Relaxed structures: YAlO2S

Biaxial strain was applied to YAlO2S in the (001) plane. Positive strain is tensile. Indices refer to the conventional cell of the ordered crystal (P4mm). The atoms and the rest of the lattice relaxed, so that the only stress is the imposed one.

YAlO2S (P4mm), relaxed in HSE06 (VASP):
{"group": "P4mm", "cell": {"a": 3.643, "c": 5.464}, "sites": [["Al", "1b", 0.5, 0.5, 0.3479], ["O", "2c", 0, 0.5, 0.2521], ["S", "1b", 0.5, 0.5, 0.7658], ["Y", "1a", 0, 0, 0.0065]]}

YAlO2S (P4mm), relaxed in PBEsol (VASP):
{"group": "P4mm", "cell": {"a": 3.642, "c": 5.428}, "sites": [["Al", "1b", 0.5, 0.5, 0.3473], ["O", "2c", 0, 0.5, 0.252], ["S", "1b", 0.5, 0.5, 0.7687], ["Y", "1a", 0, 0, 0.0044]]}

YAlO2S (P4mm), relaxed in LDA (Quantum ESPRESSO):
{"group": "P4mm", "cell": {"a": 3.603, "c": 5.381}, "sites": [["Al", "1b", 0.5, 0.5, 0.3467], ["O", "2c", 0, 0.5, 0.2525], ["S", "1b", 0.5, 0.5, 0.7687], ["Y", "1a", 0, 0, 0.004]]}

YAlO2S (P4mm), -1.2% biaxial strain in the (001) plane, relaxed in HSE06 (VASP):
{"group": "P4mm", "cell": {"a": 3.599, "c": 5.509}, "sites": [["Al", "1b", 0.5, 0.5, 0.3497], ["O", "2c", 0, 0.5, 0.2524], ["S", "1b", 0.5, 0.5, 0.7645], ["Y", "1a", 0, 0, 0.0056]]}

YAlO2S (P4mm), -1.2% biaxial strain in the (001) plane, relaxed in PBEsol (VASP):
{"group": "P4mm", "cell": {"a": 3.598, "c": 5.477}, "sites": [["Al", "1b", 0.5, 0.5, 0.3494], ["O", "2c", 0, 0.5, 0.2521], ["S", "1b", 0.5, 0.5, 0.7672], ["Y", "1a", 0, 0, 0.0036]]}

YAlO2S (P4mm), -1.2% biaxial strain in the (001) plane, relaxed in r2SCAN (VASP):
{"group": "P4mm", "cell": {"a": 3.604, "c": 5.519}, "sites": [["Al", "1b", 0.5, 0.5, 0.3499], ["O", "2c", 0, 0.5, 0.2531], ["S", "1b", 0.5, 0.5, 0.7636], ["Y", "1a", 0, 0, 0.0046]]}

YAlO2S (P4mm), -1.2% biaxial strain in the (001) plane, relaxed in LDA (Quantum ESPRESSO):
{"group": "P4mm", "cell": {"a": 3.56, "c": 5.43}, "sites": [["Al", "1b", 0.5, 0.5, 0.3489], ["O", "2c", 0, 0.5, 0.2526], ["S", "1b", 0.5, 0.5, 0.767], ["Y", "1a", 0, 0, 0.0032]]}

YAlO2S (P4mm), -2.4% biaxial strain in the (001) plane, relaxed in HSE06 (VASP):
{"group": "P4mm", "cell": {"a": 3.555, "c": 5.555}, "sites": [["Al", "1b", 0.5, 0.5, 0.3515], ["O", "2c", 0, 0.5, 0.2525], ["S", "1b", 0.5, 0.5, 0.7631], ["Y", "1a", 0, 0, 0.0048]]}

YAlO2S (P4mm), -2.4% biaxial strain in the (001) plane, relaxed in PBEsol (VASP):
{"group": "P4mm", "cell": {"a": 3.554, "c": 5.526}, "sites": [["Al", "1b", 0.5, 0.5, 0.3515], ["O", "2c", 0, 0.5, 0.2521], ["S", "1b", 0.5, 0.5, 0.7656], ["Y", "1a", 0, 0, 0.003]]}

YAlO2S (P4mm), -2.4% biaxial strain in the (001) plane, relaxed in r2SCAN (VASP):
{"group": "P4mm", "cell": {"a": 3.561, "c": 5.565}, "sites": [["Al", "1b", 0.5, 0.5, 0.3517], ["O", "2c", 0, 0.5, 0.2533], ["S", "1b", 0.5, 0.5, 0.7621], ["Y", "1a", 0, 0, 0.0039]]}

YAlO2S (P4mm), -2.4% biaxial strain in the (001) plane, relaxed in LDA (Quantum ESPRESSO):
{"group": "P4mm", "cell": {"a": 3.517, "c": 5.479}, "sites": [["Al", "1b", 0.5, 0.5, 0.351], ["O", "2c", 0, 0.5, 0.2527], ["S", "1b", 0.5, 0.5, 0.7653], ["Y", "1a", 0, 0, 0.0027]]}

YAlO2S (P4mm), -3.6% biaxial strain in the (001) plane, relaxed in HSE06 (VASP):
{"group": "P4mm", "cell": {"a": 3.511, "c": 5.601}, "sites": [["Al", "1b", 0.5, 0.5, 0.3533], ["O", "2c", 0, 0.5, 0.2526], ["S", "1b", 0.5, 0.5, 0.7617], ["Y", "1a", 0, 0, 0.0042]]}

YAlO2S (P4mm), -3.6% biaxial strain in the (001) plane, relaxed in PBEsol (VASP):
{"group": "P4mm", "cell": {"a": 3.51, "c": 5.576}, "sites": [["Al", "1b", 0.5, 0.5, 0.3536], ["O", "2c", 0, 0.5, 0.2521], ["S", "1b", 0.5, 0.5, 0.7639], ["Y", "1a", 0, 0, 0.0026]]}

YAlO2S (P4mm), -3.6% biaxial strain in the (001) plane, relaxed in r2SCAN (VASP):
{"group": "P4mm", "cell": {"a": 3.517, "c": 5.612}, "sites": [["Al", "1b", 0.5, 0.5, 0.3536], ["O", "2c", 0, 0.5, 0.2534], ["S", "1b", 0.5, 0.5, 0.7606], ["Y", "1a", 0, 0, 0.0034]]}

YAlO2S (P4mm), -3.6% biaxial strain in the (001) plane, relaxed in LDA (Quantum ESPRESSO):
{"group": "P4mm", "cell": {"a": 3.474, "c": 5.53}, "sites": [["Al", "1b", 0.5, 0.5, 0.3531], ["O", "2c", 0, 0.5, 0.2527], ["S", "1b", 0.5, 0.5, 0.7635], ["Y", "1a", 0, 0, 0.0023]]}

YAlO2S (P4mm), -3.6% biaxial strain in the (001) plane, other dimensions held, relaxed in HSE06 (VASP):
{"group": "P4mm", "cell": {"a": 3.511, "c": 5.464}, "sites": [["Al", "1b", 0.5, 0.5, 0.3518], ["O", "2c", 0, 0.5, 0.2537], ["S", "1b", 0.5, 0.5, 0.7641], ["Y", "1a", 0, 0, 0.0012]]}

YAlO2S (P4mm), -3.6% biaxial strain in the (001) plane, other dimensions held, relaxed in PBEsol (VASP):
{"group": "P4mm", "cell": {"a": 3.51, "c": 5.429}, "sites": [["Al", "1b", 0.5, 0.5, 0.3518], ["O", "2c", 0, 0.5, 0.2534], ["S", "1b", 0.5, 0.5, 0.7667], ["Y", "1a", 0, 0, 0.9992]]}

YAlO2S (P4mm), -3.6% biaxial strain in the (001) plane, other dimensions held, relaxed in r2SCAN (VASP):
{"group": "P4mm", "cell": {"a": 3.517, "c": 5.474}, "sites": [["Al", "1b", 0.5, 0.5, 0.352], ["O", "2c", 0, 0.5, 0.2545], ["S", "1b", 0.5, 0.5, 0.7631], ["Y", "1a", 0, 0, 0.0003]]}

YAlO2S (P4mm), -3.6% biaxial strain in the (001) plane, other dimensions held, relaxed in LDA (Quantum ESPRESSO):
{"group": "P4mm", "cell": {"a": 3.474, "c": 5.381}, "sites": [["Al", "1b", 0.5, 0.5, 0.3513], ["O", "2c", 0, 0.5, 0.254], ["S", "1b", 0.5, 0.5, 0.7663], ["Y", "1a", 0, 0, 0.9988]]}
